Computed properties of Fe5Ga (P4/mmm)

This crystal was built from Fe5Al (P4/mmm) by replacing Al by Ga.

r2SCAN: meta-GGA DFT (VASP), gave the structure
PBEsol: plane-wave DFT (GPAW), relaxed for itself
MACE-MPA-0: machine-learned potential, relaxed for itself
LAK: meta-GGA DFT (VASP), at the r2SCAN geometry

Computing times, on virtual CPUs of a shared Intel Xeon server
Method | k-points | One run
r2SCAN (VASP) | 14×14×5 | not given
PBEsol (GPAW) | 14×14×5 | 2 min on 8 CPUs
LAK (VASP) | 14×14×5 | not given
mBEEF (VASP) | 14×14×5 | not given
MACE-MPA-0 | n/a | under 1 s on 1 CPU
PBEsol+DMFT (w2dynamics) | 18×18×6 | not given
One run is the wall time to compute the 6-atom cell from scratch, at fixed geometry with those k-points, plus any analysis of its bands, orbitals and charges, which differs between methods. DMFT's k-points and times are for primitive cells, which can have fewer atoms, and one run covers its bands and all the iterations of its loop.

r2SCAN tends to overstate a metal's moments. The density of states is a broadened average over interpolated bands, and can be 20% or more from the value at the Fermi level itself. The spins were started parallel, and another order may lie lower.

The crystal is tetragonal (P4/mmm). Its primitive cell in JSON:
{"lattice_angstrom": [[2.9746, 0.0, 0.0], [0.0, 2.9746, 0.0], [0.0, 0.0, 8.1616]], "species": ["Ga", "Fe", "Fe", "Fe", "Fe", "Fe"], "fractional": [[0.5, 0.5, 0.5], [0.0, 0.0, 0.0], [0.0, 0.0, 0.3273], [0.0, 0.0, 0.6727], [0.5, 0.5, 0.1686], [0.5, 0.5, 0.8314]]}

Property | r2SCAN | PBEsol | MACE-MPA-0 | LAK
Formation energy (eV/atom) | −0.047 | −0.040 | −0.054 | n/a
Spin moment per atom (μB) | 2.15 | 1.81 | n/a | 2.21
Volume per atom (Å³) | 12.04 | 11.53 | 12.19 | n/a
Bulk modulus (GPa) | n/a | n/a | 163 | n/a
Density of states at E_F (states/eV per atom) | 0.63 | 1.07 | n/a | 0.57

It has no band gap in r2SCAN, and the states at the Fermi level are mainly Fe d. Dynamical mean-field theory (PBEsol+DMFT in w2dynamics; U = 6.6 eV and J = 0.82 eV on Fe d) describes the paramagnet at 600 K. Such results depend on U and J. The paramagnet is a bad metal, in which d electrons of Fe scatter too strongly to form quasiparticles, so it has no mass enhancement. It has unscreened d moments of up to 2.1 μB.

At 0 K, MACE-MPA-0 finds no imaginary vibration in a supercell of 24 atoms.